Crystal record: Ti2Os (P-3m1)

This crystal was modelled from Nb2Ru (P-3m1) by replacing Ru by Os, then replacing Nb by Ti.

Method
Our DFT code relaxed the cell in r2SCAN, with our DFT code's soft PAW datasets, plane waves to 500 eV, Gaussian smearing of 0.1 eV. A copy was also relaxed with the hybrid HSE06 (our DFT code) and PBEsol (our DFT code).

Computing times, on virtual CPUs of a shared AMD EPYC server
Method | k-points | One run
r2SCAN (our DFT code) | 9×9×7 | 50 s on 1 CPU
PBEsol (our DFT code) | 9×9×7 | 36 s on 1 CPU
r2SCAN+SOC (VASP) | 9×9×7 | not given
SCAN (VASP) | 9×9×7 | not given
r2SCAN-L (VASP) | 9×9×7 | not given
HSE06 (our DFT code) | 7×7×6 | 43 s on 6 CPUs
One run is the wall time to compute the 6-atom cell from scratch, at fixed geometry with those k-points, plus any analysis of its bands, orbitals and charges, which differs between methods.

r2SCAN tends to overstate a metal's moments. HSE06 tends to make a metal's bands too wide and its moments too large, so a GGA is often nearer to measurement. The density of states is a broadened average over interpolated bands, and can be 20% or more from the value at the Fermi level itself. The spins were started parallel, and another order may lie lower.

Structure
{"space_group": "P-3m1 (No. 164)", "abc_angstrom": [4.41, 4.41, 5.445], "angles": [90, 90, 120], "sites": [["Ti", "1a", 0, 0, 0], ["Ti", "1b", 0, 0, 0.5], ["Ti", "2d", 0.3333, 0.6667, 0.1757], ["Os", "2d", 0.6667, 0.3333, 0.3264]]}

Properties
Formation energy (eV/atom): r2SCAN gives −0.573, HSE06 gives −0.641, PBEsol gives −0.481
Spin moment per atom (μB): r2SCAN gives 0.42, HSE06 gives 0.45, PBEsol gives 0.27
Volume per atom (Å³): r2SCAN gives 15.29, HSE06 gives 15.17, PBEsol gives 14.85
Bulk modulus (GPa): HSE06 gives 216, PBEsol gives 203
Density of states at E_F (states/eV per atom): r2SCAN gives 0.49, HSE06 gives 0.34, PBEsol gives 0.96
Shear modulus (GPa): HSE06 gives 97, PBEsol gives 77

It has no band gap in r2SCAN, and the states at the Fermi level are mainly Ti d. It has none in HSE06 either. LDA in the program VASP disagrees on the spin moment per atom, giving 0.00 μB. The machine-learned potential SevenNet-l3i5 disagrees on the shear modulus, giving 46 GPa.

Stability
At 0 K, r2SCAN finds no imaginary vibration at the zone centre.